Relaxed structures: Cd6HgS4Se3

One point defect at a time was put into Cd6HgS4Se3: Hg-on-S antisite (site 1 of 4); S interstitial. The perfect cell has 42 atoms. Its lattice was held, and the atoms relaxed.

Cd6HgS4Se3 (R3m), relaxed in r2SCAN:
{"group": "R3m", "cell": {"a": 4.238, "c": 72.698}, "sites": [["Cd", "3a", 0, 0, 0.1439], ["Cd", "3a", 0, 0, 0.4275], ["Cd", "3a", 0, 0, 0.5728], ["Cd", "3a", 0, 0, 0.715], ["Cd", "3a", 0, 0, 0.8564], ["Cd", "3a", 0, 0, 0.9985], ["Hg", "3a", 0, 0, 0.2858], ["S", "3a", 0, 0, 0.1789], ["S", "3a", 0, 0, 0.3212], ["S", "3a", 0, 0, 0.6078], ["S", "3a", 0, 0, 0.75], ["Se", "3a", 0, 0, 0.0351], ["Se", "3a", 0, 0, 0.464], ["Se", "3a", 0, 0, 0.8929]]}

Cd6HgS4Se3 (R3m), relaxed in PBEsol:
{"group": "R3m", "cell": {"a": 4.2, "c": 72.062}, "sites": [["Cd", "3a", 0, 0, 0.0015], ["Cd", "3a", 0, 0, 0.1436], ["Cd", "3a", 0, 0, 0.2849], ["Cd", "3a", 0, 0, 0.4271], ["Cd", "3a", 0, 0, 0.5725], ["Cd", "3a", 0, 0, 0.856], ["Hg", "3a", 0, 0, 0.7142], ["S", "3a", 0, 0, 0.25], ["S", "3a", 0, 0, 0.3922], ["S", "3a", 0, 0, 0.6788], ["S", "3a", 0, 0, 0.821], ["Se", "3a", 0, 0, 0.1071], ["Se", "3a", 0, 0, 0.536], ["Se", "3a", 0, 0, 0.9649]]}

A neutral Hg-on-S antisite (site 1 of 4) in Cd6HgS4Se3 (R3m), 42-atom cell, spin-polarized, relaxed in r2SCAN:
42
Lattice="0 7.3408 0 6.3573 -3.6704 0 -2.1191 -1.2235 -24.2326" pbc="T T T"
Cd 2.203 -1.181 -24.094
Cd 0.079 2.499 -24.094
Cd -2.006 -1.158 -23.952
S 2.195 -3.618 -23.336
S 0.122 0.071 -23.303
S -2.036 3.71 -23.336
Hg 0.054 0.031 -20.707
Hg 4.269 -0.007 -20.742
Hg 2.128 3.701 -20.742
S 4.267 -2.441 -19.96
S 2.17 1.253 -19.961
S 0.02 4.916 -19.96
Cd 4.223 -2.455 -17.423
Cd 2.108 1.217 -17.43
Cd -0.014 4.885 -17.423
Se 2.103 -1.229 -16.479
Se -0.013 2.436 -16.479
Se 4.221 2.437 -16.478
Cd 2.046 -1.257 -13.837
Cd -0.066 2.4 -13.837
Cd 4.144 2.393 -13.84
S -0.094 -0.054 -13.072
S 4.174 -0.053 -13.047
S 2.042 3.641 -13.047
Cd -0.176 -0.101 -10.554
Cd 4.141 -0.109 -10.52
Cd 1.976 3.64 -10.52
Se 1.973 1.139 -9.706
Se 4.108 -2.538 -9.487
Se -0.144 4.826 -9.487
Cd 1.918 1.107 -7.1
Cd 4.114 -2.252 -6.856
Cd 0.107 4.689 -6.856
S 1.992 -1.213 -6.026
S -0.054 2.331 -6.026
Hg 4.098 2.366 -5.999
Cd 2.267 -1.131 -3.5
Cd 0.154 2.528 -3.5
Cd 4.532 2.617 -3.206
Se 4.394 0.087 -2.551
Se 2.272 3.762 -2.551
Se 0.276 0.159 -2.385

A neutral Hg-on-S antisite (site 1 of 4) in Cd6HgS4Se3 (R3m), 42-atom cell, spin-polarized, relaxed in PBEsol:
42
Lattice="0 7.2754 0 6.3007 -3.6377 0 -2.1002 -1.2126 -24.0208" pbc="T T T"
Cd 2.168 -1.184 -23.871
Cd 0.059 2.469 -23.871
Cd -2.008 -1.159 -23.762
S 4.263 0.033 -23.124
S 0.099 0.057 -23.101
S 2.16 3.675 -23.124
Hg 4.226 -0.001 -20.557
Hg 2.112 3.66 -20.557
Hg 0.041 0.024 -20.533
S 4.225 -2.418 -19.787
S 2.139 1.235 -19.786
S 0.018 4.868 -19.787
Cd 4.188 -2.431 -17.273
Cd 2.091 1.207 -17.277
Cd -0.011 4.843 -17.273
Se 2.087 -1.218 -16.333
Se -0.011 2.417 -16.333
Se 4.188 2.418 -16.333
Cd 2.042 -1.24 -13.713
Cd -0.053 2.389 -13.713
Cd 4.127 2.383 -13.715
S -0.073 -0.042 -12.957
S 4.149 -0.041 -12.94
S 2.039 3.614 -12.94
Cd -0.132 -0.076 -10.461
Cd 4.131 -0.085 -10.437
Cd 1.992 3.62 -10.437
Se 1.994 1.151 -9.591
Se 4.103 -2.496 -9.422
Se -0.11 4.801 -9.422
Cd 1.892 1.092 -7.011
Cd 4.088 -2.24 -6.817
Cd 0.104 4.661 -6.817
S 1.987 -1.206 -5.981
S -0.051 2.324 -5.981
Hg 4.082 2.357 -5.936
Cd 2.222 -1.137 -3.483
Cd 0.127 2.493 -3.483
Cd 4.435 2.56 -3.137
Se 4.328 0.053 -2.512
Se 2.21 3.721 -2.512
Se 0.239 0.138 -2.383

A neutral S interstitial in Cd6HgS4Se3 (R3m), 42-atom cell, relaxed in r2SCAN:
43
Lattice="0 7.3408 0 6.3573 -3.6704 0 -2.1191 -1.2235 -24.2326" pbc="T T T"
Cd 0.28 2.209 -24.076
S 2.11 -3.577 -23.359
S -0.004 -0.174 -23.254
S -1.832 2.831 -22.749
Hg 2.263 -3.395 -20.816
Hg -0.007 0.078 -20.643
Hg 4.243 0.333 -20.54
S 2.096 1.416 -19.945
S 4.309 -2.349 -19.801
S 0.113 4.992 -19.839
Cd 2.125 1.283 -17.407
Cd 4.254 -2.449 -17.288
Cd 0.049 4.934 -17.307
Se 2.153 -1.151 -16.412
Se 4.25 2.443 -16.399
Se 0.022 2.478 -16.404
Cd 2.091 -1.187 -13.77
Cd -0.016 2.476 -13.764
Cd 4.206 2.466 -13.757
S -0.031 0.029 -13.014
S 4.214 0.02 -13.01
S 2.097 3.706 -13.007
Cd -0.061 0.032 -10.483
Cd 4.168 0.011 -10.483
Cd 2.067 3.689 -10.471
Se -0.068 4.917 -9.574
Se 4.179 -2.426 -9.527
Se 2.059 1.241 -9.534
Cd 4.137 -2.424 -6.88
Cd 2.02 1.217 -6.887
Cd -0.133 4.912 -6.943
S 1.985 -1.241 -6.154
S -0.087 2.477 -6.163
S 4.125 2.468 -6.137
Cd 1.876 -1.313 -3.621
Cd -0.079 2.515 -3.635
Cd 4.072 2.494 -3.601
Se 4.029 -0.038 -2.88
Se -0.148 0.079 -2.714
Se 2.006 3.651 -2.494
Cd 3.934 -0.122 -0.276
Cd 6.337 -3.358 -0.054
S 5.929 1.481 -0.128

A neutral S interstitial in Cd6HgS4Se3 (R3m), 42-atom cell, relaxed in PBEsol:
43
Lattice="0 7.2754 0 6.3007 -3.6377 0 -2.1002 -1.2126 -24.0208" pbc="T T T"
Cd 0.29 2.213 -23.862
S 2.094 -3.521 -23.137
S 0.001 -0.152 -23.05
S -1.834 2.772 -22.571
Hg 2.212 3.88 -20.602
Hg 0.007 0.088 -20.477
Hg 4.217 0.285 -20.368
S 2.092 1.395 -19.771
S 0.1 4.958 -19.667
S 4.267 -2.327 -19.65
Cd 2.114 1.276 -17.255
Cd 4.225 -2.417 -17.156
Cd 0.05 4.9 -17.158
Se 2.142 -1.138 -16.27
Se 4.216 2.434 -16.255
Se 0.026 2.463 -16.263
Cd 2.075 -1.178 -13.65
Cd 4.171 2.447 -13.634
Cd -0.015 2.454 -13.643
S -0.027 0.029 -12.902
S 4.179 0.021 -12.9
S 2.079 3.673 -12.894
Cd -0.06 0.03 -10.393
Cd 4.132 0.01 -10.395
Cd 2.048 3.656 -10.381
Se -0.068 4.871 -9.485
Se 4.142 -2.405 -9.441
Se 2.041 1.229 -9.448
Cd -0.134 4.865 -6.874
Cd 4.097 -2.406 -6.815
Cd 2 1.205 -6.823
S 1.965 -1.231 -6.099
S -0.089 2.45 -6.104
S 4.087 2.444 -6.08
Cd 1.851 -1.303 -3.59
Cd -0.083 2.478 -3.598
Cd 4.024 2.473 -3.566
Se 3.99 -0.04 -2.857
Se -0.155 0.066 -2.67
Se 1.976 3.62 -2.465
Cd 3.898 -0.103 -0.275
S 5.898 1.472 -0.174
Cd 6.274 -3.321 -0.028
